Relaxed structures: Hg3STe2

One point defect at a time was put into Hg3STe2: S vacancy; Te-on-Hg antisite (next to 2 S and 2 Te). The perfect cell has 36 atoms. Its lattice was held, and the atoms relaxed.

Hg3STe2 (Cm), relaxed in r2SCAN:
{"group": "Cm", "cell": {"a": 7.74, "b": 13.489, "c": 7.368, "beta": 90.0}, "sites": [["Hg", "2a", 0.1498, 0, 0.0032], ["Hg", "2a", 0.3501, 0.5, 0.5031], ["Hg", "4b", 0.1792, 0.345, 0.962], ["Hg", "4b", 0.3209, 0.155, 0.4621], ["S", "2a", 0.1559, 0, 0.3527], ["S", "2a", 0.3441, 0.5, 0.8526], ["Te", "4b", 0.1709, 0.3369, 0.3482], ["Te", "4b", 0.3291, 0.1631, 0.8482]]}

Hg3STe2 (Cm), relaxed in PBEsol:
{"group": "Cm", "cell": {"a": 7.676, "b": 13.356, "c": 7.289, "beta": 90.0}, "sites": [["Hg", "2a", 0.1492, 0, 0.0019], ["Hg", "2a", 0.3507, 0.5, 0.5017], ["Hg", "4b", 0.1802, 0.3451, 0.9622], ["Hg", "4b", 0.3198, 0.1549, 0.4624], ["S", "2a", 0.1555, 0, 0.3524], ["S", "2a", 0.3445, 0.5, 0.8522], ["Te", "4b", 0.1698, 0.3368, 0.3487], ["Te", "4b", 0.3302, 0.1631, 0.8488]]}

A neutral S vacancy in Hg3STe2 (Cm), 36-atom cell, relaxed in r2SCAN:
35
Lattice="0 -7.7397 -7.3684 -6.7443 3.8699 -7.3684 6.7443 3.8699 -7.3684" pbc="T T T"
S 0 1.22 -20.932
Hg 0 1.207 -18.31
S 0 -1.233 -17.322
Hg 0 -1.29 -14.785
Hg 0 6.618 -14.725
Hg -2.137 2.539 -14.612
Hg 2.137 2.539 -14.612
Hg -4.682 -1.279 -14.297
Hg 4.682 -1.279 -14.297
S 0 1.282 -13.798
Te -2.175 -2.5 -13.446
Te 2.175 -2.5 -13.446
Hg 0 1.794 -11.361
Hg -4.712 1.344 -10.751
Hg 4.712 1.344 -10.751
Hg -2.103 5.214 -10.801
Hg 2.103 5.214 -10.801
Hg -1.603 -2.544 -10.63
Hg 1.603 -2.544 -10.63
Te -4.375 -1.371 -10.053
Te 4.375 -1.371 -10.053
Te -2.215 -5.262 -9.812
Te 2.215 -5.262 -9.812
Te -2.227 2.529 -9.847
Te 2.227 2.529 -9.847
Hg 0 -2.001 -8.31
Hg -1.948 2.524 -6.877
Hg 1.948 2.524 -6.877
Te -2.105 -2.417 -6.307
Te 2.105 -2.417 -6.307
S 0 1.057 -6.262
Te -4.511 1.356 -6.267
Te 4.511 1.356 -6.267
Hg 0 1.225 -3.733
S 0 -1.202 -2.57

A neutral S vacancy in Hg3STe2 (Cm), 36-atom cell, relaxed in PBEsol:
35
Lattice="0 -7.676 -7.2888 -6.6778 3.838 -7.2888 6.6778 3.838 -7.2888" pbc="T T T"
Hg 0 1.187 -18.121
S 0 -1.208 -17.115
Hg 0 -1.232 -14.58
Hg -2.117 2.53 -14.469
Hg 2.117 2.53 -14.469
Hg 0 6.577 -14.548
Hg -4.596 -1.308 -14.148
Hg 4.596 -1.308 -14.148
S 0 1.283 -13.659
Te -2.142 -2.512 -13.29
Te 2.142 -2.512 -13.29
Hg 0 1.792 -11.228
Hg -2.08 5.212 -10.678
Hg 2.08 5.212 -10.678
Hg -4.666 1.335 -10.642
Hg 4.666 1.335 -10.642
Hg -1.564 -2.501 -10.494
Hg 1.564 -2.501 -10.494
Te -4.312 -1.365 -9.966
Te 4.312 -1.365 -9.966
Te -2.184 -5.205 -9.711
Te 2.184 -5.205 -9.711
Te -2.221 2.538 -9.747
Te 2.221 2.538 -9.747
Hg 0 -1.993 -8.163
Hg -1.919 2.474 -6.842
Hg 1.919 2.474 -6.842
Te -2.099 -2.421 -6.238
Te 2.099 -2.421 -6.238
S 0 1.005 -6.203
Te -4.464 1.344 -6.202
Te 4.464 1.344 -6.202
S 0 -6.458 -6.132
Hg 0 1.191 -3.692
S 0 -1.195 -2.537

A neutral Te-on-Hg antisite (next to 2 S and 2 Te) in Hg3STe2 (Cm), 36-atom cell, relaxed in r2SCAN:
36
Lattice="0 -7.7397 -7.3684 -6.7443 3.8699 -7.3684 6.7443 3.8699 -7.3684" pbc="T T T"
Hg 0.169 1.059 -18.581
S 0.167 -1.413 -17.679
Te 0.529 -0.63 -15.252
Hg -0.092 6.593 -14.809
Hg -4.583 -1.49 -14.483
Hg -2.157 2.473 -14.425
Hg 4.462 -1.504 -14.293
Hg 2.145 2.535 -14.209
Te 1.933 -2.48 -13.604
Te -2.131 -2.382 -13.529
S -0.014 1.414 -13.429
Hg 2.42 5.06 -10.961
Hg -0.126 1.071 -10.878
Hg -2.477 -2.676 -10.805
Hg -4.633 1.339 -10.812
Hg -2.13 5.218 -10.807
Hg 4.698 1.264 -10.731
Hg 2.001 -2.284 -10.367
Te 2.223 -5.128 -9.976
Te 2.215 2.435 -9.973
Te 4.611 -1.457 -9.942
S -0.225 -1.284 -9.883
Te -2.264 2.578 -9.858
Te -2.143 -5.265 -9.808
Te -4.684 -1.302 -9.779
Hg -0.054 -1.091 -7.32
Hg 2.013 2.459 -7.18
Hg -2.088 2.728 -6.99
S -0.039 -6.512 -6.356
Te -4.525 1.416 -6.365
Te 2.145 -2.571 -6.269
S -0.066 1.265 -6.259
Te 4.468 1.366 -6.287
Te -2.199 -2.608 -6.206
Hg 0.055 1.148 -3.685
S -0.001 -1.231 -2.627

A neutral Te-on-Hg antisite (next to 2 S and 2 Te) in Hg3STe2 (Cm), 36-atom cell, relaxed in PBEsol:
36
Lattice="0 -7.676 -7.2888 -6.6778 3.838 -7.2888 6.6778 3.838 -7.2888" pbc="T T T"
Hg 0.04 1.07 -18.312
S 0.081 -1.364 -17.455
Te 0.562 -0.617 -15.007
Hg -0.063 6.546 -14.617
Hg -4.516 -1.477 -14.27
Hg -2.133 2.436 -14.289
Hg 4.511 -1.456 -14.187
Hg 2.161 2.524 -14.166
Te 2.034 -2.505 -13.422
Te -2.041 -2.37 -13.434
S 0.019 1.417 -13.31
Hg -0.102 1.069 -10.767
Hg 2.275 5.085 -10.809
Hg -2.349 -2.581 -10.707
Hg -4.625 1.331 -10.662
Hg -2.148 5.153 -10.695
Hg 4.619 1.293 -10.603
Hg 1.949 -2.377 -10.43
Te 2.172 2.461 -9.852
Te 2.169 -5.124 -9.835
Te 4.499 -1.407 -9.839
S -0.194 -1.265 -9.783
Te -2.249 2.533 -9.76
Te -2.172 -5.187 -9.731
Te -4.622 -1.315 -9.723
Hg -0.028 -1.112 -7.243
Hg 1.993 2.42 -7.07
Hg -2.058 2.674 -6.919
S -0.005 -6.468 -6.255
Te -4.472 1.396 -6.285
Te 2.139 -2.565 -6.183
S -0.063 1.228 -6.185
Te 4.438 1.33 -6.224
Te -2.167 -2.581 -6.132
Hg -0.003 1.139 -3.63
S -0.02 -1.215 -2.581
